Sr3La3AlGa2Si3 (C2)

This crystal was built from CaLaGaSi (Amm2) by replacing 33.3% of the Ga by Al in an ordered pattern, then replacing Ca by Sr.

How was it computed?
r2SCAN: meta-GGA DFT (our DFT code), gave the structure
HSE06: hybrid DFT (our DFT code), relaxed for itself
PBEsol: plane-wave DFT (our DFT code), relaxed for itself

Computing times, on virtual CPUs of a shared AMD EPYC server
Method | k-points | One run
r2SCAN (our DFT code) | 5×5×5 | 2.4 min on 1 CPU
PBEsol (our DFT code) | 5×5×5 | 2 min on 1 CPU
mBEEF (VASP) | 5×5×5 | not given
r2SCAN+SOC (our DFT code) | 5×5×5 | 1.8 min on 4 CPUs
HSEsol (our DFT code) | 5×5×5 | 83 s on 6 CPUs
HSE06 (our DFT code) | 5×5×5 | 68 s on 8 CPUs
One run is the wall time to compute the 12-atom cell from scratch, at fixed geometry with those k-points, plus any analysis of its bands, orbitals and charges, which differs between methods.

HSE06 tends to make a metal's bands too wide and its moments too large, so a GGA is often nearer to measurement. The density of states is a broadened average over interpolated bands, and can be 20% or more from the value at the Fermi level itself.

Where are the atoms?
The crystal is monoclinic (C2). Its primitive cell in extended XYZ format, in Å:
12
Lattice="4.1762 4.6954 0 4.1759 -2.3474 -5.7767 -4.1759 2.3474 -5.7767" pbc="T T T"
Si 4.173 4.691 -8.184
Si 0.003 2.352 -2.407
Si 4.176 2.348 -2.391
Sr 4.192 4.677 -11.517
Sr -0.015 2.366 -5.74
Sr 4.176 2.348 -5.732
Al 2.088 0 -6.691
Ga 2.082 2.356 -0.869
Ga 2.094 4.687 -6.646
La 2.088 0 -3.126
La 2.079 2.367 -8.943
La 2.097 4.676 -3.166

What does the calculation predict?
Formation energy (eV/atom): r2SCAN gives −0.607, HSE06 gives −0.586, PBEsol gives −0.535
Volume per atom (Å³): r2SCAN gives 28.32, HSE06 gives 28.30, PBEsol gives 27.14
Density of states within 0.4 eV of E_F (states/eV per atom): r2SCAN gives 0.53, HSE06 gives 0.41, PBEsol gives 0.68
Highest phonon at Γ (cm⁻¹): r2SCAN gives 325, PBEsol gives 329

It has no band gap in r2SCAN. It has none in HSEsol or HSE06 either.

What is known of its stability?
At 0 K, r2SCAN finds no imaginary vibration at the zone centre.